Relaxed structures: TiN

In TiN, one N atom in 16 was replaced by C, O or P. All runs used one cell of 32 atoms, in which the atoms and the lattice relaxed.

P substituting for N in TiN (Fm-3m), 1 in 16, relaxed in PBEsol (Quantum ESPRESSO):
{"group": "Im-3m", "cell": {"a": 8.516}, "sites": [["N", "6b", 0, 0, 0.5], ["N", "24h", 0, 0.2517, 0.2517], ["P", "2a", 0, 0, 0], ["Ti", "8c", 0.25, 0.25, 0.25], ["Ti", "12d", 0, 0.25, 0.5], ["Ti", "12e", 0, 0, 0.2675]]}
